Relaxed structures: Mn2Pd3Ni3

In Mn2Pd3Ni3, one Mn atom in 8 (next to 4 Ni and 8 Pd) was replaced by Ti or Cu. All runs used one cell of 32 atoms, in which the atoms and the lattice relaxed.

Ti substituting for Mn (next to 4 Ni and 8 Pd) in Mn2Pd3Ni3 (P-4m2), 1 in 8, spin-polarized, relaxed in PBE (VASP):
{"group": "I-4m2", "cell": {"a": 7.498, "c": 15.164}, "sites": [["Mn", "2b", 0, 0, 0.5], ["Mn", "2c", 0, 0.5, 0.25], ["Mn", "2d", 0, 0.5, 0.75], ["Mn", "4e", 0, 0, 0.2502], ["Mn", "4f", 0, 0.5, 0.5001], ["Ni", "8h", 0.25, 0.25, 0.75], ["Ni", "8i", 0, 0.25, 0.1306], ["Ni", "8i", 0, 0.2503, 0.631], ["Pd", "8g", 0.2485, 0.2485, 0], ["Pd", "8i", 0, 0.2487, 0.8699], ["Pd", "8i", 0, 0.2498, 0.37], ["Ti", "2a", 0, 0, 0]]}

Cu substituting for Mn (next to 4 Ni and 8 Pd) in Mn2Pd3Ni3 (P-4m2), 1 in 8, spin-polarized, relaxed in PBE (VASP):
{"group": "I-4m2", "cell": {"a": 7.487, "c": 15.151}, "sites": [["Cu", "2a", 0, 0, 0], ["Mn", "2b", 0, 0, 0.5], ["Mn", "2c", 0, 0.5, 0.25], ["Mn", "2d", 0, 0.5, 0.75], ["Mn", "4e", 0, 0, 0.2508], ["Mn", "4f", 0, 0.5, 0.5005], ["Ni", "8h", 0.2498, 0.2502, 0.25], ["Ni", "8i", 0, 0.2493, 0.131], ["Ni", "8i", 0, 0.2502, 0.6305], ["Pd", "8g", 0.2485, 0.2485, 0], ["Pd", "8i", 0, 0.2487, 0.8697], ["Pd", "8i", 0, 0.2505, 0.3702]]}
